Relaxed structures: ScCuSi

In ScCuSi, one Sc atom in 9 was replaced by Ti, Hf or Ta. All runs used one cell of 27 atoms, in which the atoms and the lattice relaxed.

Ti substituting for Sc in ScCuSi (P31m), 1 in 9, relaxed in PBEsol:
27
Lattice="6.2879 0.0136 3.8951 -3.1322 5.4523 3.8951 -3.1564 -5.467 3.8961" pbc="T T T"
Si 0.044 0.077 1.943
Si -0.054 -3.626 3.921
Si -3.113 -1.859 3.921
Si 3.135 -1.808 3.899
Cu -0.756 -1.31 3.918
Cu 1.518 0.012 3.896
Cu -0.748 1.321 3.896
Si -3.133 1.81 3.899
Ti -1.801 -3.119 5.841
Sc 3.583 0 5.848
Sc 1.367 2.368 5.849
Sc -1.792 3.103 5.848
Sc 1.336 -2.342 5.85
Sc -2.696 -0.014 5.85
Si 0.017 0.029 5.853
Cu 2.364 -4.137 7.778
Si -0.048 -3.635 7.764
Si -3.124 -1.859 7.764
Cu -0.767 -1.328 7.754
Cu -4.765 -0.021 7.778
Cu 1.533 -0.013 7.802
Cu -0.778 1.321 7.802
Cu 2.397 4.153 7.806
Sc 1.355 -2.369 9.727
Sc -2.729 -0.011 9.727
Si -0.012 -0.022 9.729
Sc 1.345 2.33 9.737

Hf substituting for Sc in ScCuSi (P31m), 1 in 9, relaxed in PBEsol:
27
Lattice="6.3226 -0.0024 3.9082 -3.1634 5.4743 3.9082 -3.1594 -5.4723 3.9085" pbc="T T T"
Si 0.005 0.009 1.955
Si -0.005 -3.652 3.911
Si -3.16 -1.83 3.911
Cu -0.762 -1.32 3.918
Cu 1.532 0.002 3.905
Cu -0.764 1.327 3.905
Si 3.157 1.824 3.906
Si 0.001 3.646 3.906
Hf -1.804 -3.125 5.861
Sc 1.364 -2.355 5.858
Sc -2.722 0.004 5.858
Si 0.003 0.006 5.863
Sc 3.594 -0.002 5.865
Sc 1.362 2.36 5.857
Sc -1.798 3.111 5.865
Cu 2.396 -4.15 7.817
Cu -0.764 -1.323 7.804
Cu -4.792 0 7.817
Cu 1.531 -0.005 7.82
Cu -0.77 1.324 7.82
Si 3.159 1.825 7.816
Si 0.001 3.648 7.816
Cu 2.397 4.151 7.819
Sc 1.354 -2.352 9.773
Sc -2.714 -0.004 9.773
Si -0.001 -0.002 9.768
Sc 1.357 2.351 9.778

Ta substituting for Sc in ScCuSi (P31m), 1 in 9, relaxed in PBEsol:
27
Lattice="6.2923 0.0117 3.8914 -3.136 5.4551 3.8914 -3.1571 -5.4683 3.8928" pbc="T T T"
Si 0.042 0.072 1.939
Si -0.049 -3.634 3.91
Si -3.123 -1.859 3.91
Si 3.141 -1.81 3.896
Cu -0.754 -1.306 3.918
Cu 1.521 0.014 3.89
Cu -0.749 1.324 3.89
Si -3.138 1.815 3.896
Ta -1.812 -3.139 5.835
Sc 1.327 -2.335 5.836
Sc -2.685 -0.018 5.836
Sc 3.578 -0.003 5.848
Sc 1.37 2.373 5.832
Sc -1.792 3.097 5.848
Si 0.026 0.044 5.852
Cu -0.764 -1.324 7.74
Cu 2.365 -4.139 7.768
Si -0.041 -3.636 7.762
Si -3.129 -1.854 7.762
Cu -4.767 -0.021 7.768
Cu 1.536 -0.013 7.801
Cu -0.779 1.323 7.801
Cu 2.398 4.153 7.801
Sc 1.346 -2.364 9.723
Sc -2.721 -0.016 9.723
Si -0.014 -0.024 9.72
Sc 1.34 2.32 9.739
